Crystal record: Y3RhAl3Ge2 (P-62m)

This crystal was modelled from Y3NiAl3Ge2 (P-62m) by replacing Ni by Rh.

r2SCAN: meta-GGA DFT (our DFT code), gave the structure
PBEsol: plane-wave DFT (our DFT code), relaxed for itself
PET-OMat-S: machine-learned potential, relaxed for itself

Computing times, on virtual CPUs of a shared AMD EPYC server
Method | k-points | One run
r2SCAN (our DFT code) | 6×6×8 | 88 s on 1 CPU
PBEsol (our DFT code) | 6×6×8 | 47 s on 1 CPU
MS2 (GPAW) | 6×6×8 | not given
HSE06 (our DFT code) | 6×6×8 | 98 s on 6 CPUs
PET-OMat-S | n/a | under 1 s on 1 CPU
PBEsol+DMFT (w2dynamics) | 10×6×6 | not given
One run is the wall time to compute the 9-atom cell from scratch, at fixed geometry with those k-points, plus any analysis of its bands, orbitals and charges, which differs between methods. DMFT's k-points and times are for primitive cells, which can have fewer atoms, and one run covers its bands and all the iterations of its loop.

The resistivity is only the part that phonons cause in a perfect, ordered crystal, by the Boltzmann equation with harmonic phonons and no thermal expansion. In tests, half of 74 compounds measured 1.1 to 2 times r2SCAN's value, or 1.2 to 2.1 times PBEsol's, in part from their defects. A quarter measured more, carbides often several times as much, and a few about a third less than was computed. The mean over directions is the inverse of the mean conductivity, and is near a polycrystal's value.

Property | r2SCAN | PBEsol | PET-OMat-S
Formation energy (eV/atom) | −0.969 | −0.924 | −0.891
Volume per atom (Å³) | 19.66 | 19.20 | 19.88
Resistivity from phonons at 300 K (mean over directions), in μΩ cm | 42.8 | 38.0 | n/a
Bulk modulus (GPa) | n/a | 102 | 89

It has no band gap in r2SCAN. It has none in HSE06 either. GAM in the program VASP disagrees on the formation energy, giving −0.619 eV/atom. Dynamical mean-field theory (PBEsol+DMFT in w2dynamics; U = 4.5 eV and J = 0.67 eV on Rh d) describes the paramagnet at 600 K. Such results depend on U and J. The paramagnet is a Fermi liquid. It has a mass enhancement of 1.0 and no large unscreened d moment.

At 0 K, r2SCAN finds no imaginary vibration in a supercell of 108 atoms.

The crystal is hexagonal (P-62m). Its primitive cell in fractional coordinates:
a, b, c = 6.951, 6.951, 4.229 Å; α, β, γ = 90°, 90°, 120°
Al 0.7715 0 0.5
Al 0.2285 0.2285 0.5
Al 0 0.7715 0.5
Rh 0 0 0
Ge 0.3333 0.6667 0.5
Ge 0.6667 0.3333 0.5
Y 0.4129 0 0
Y 0.5871 0.5871 0
Y 0 0.4129 0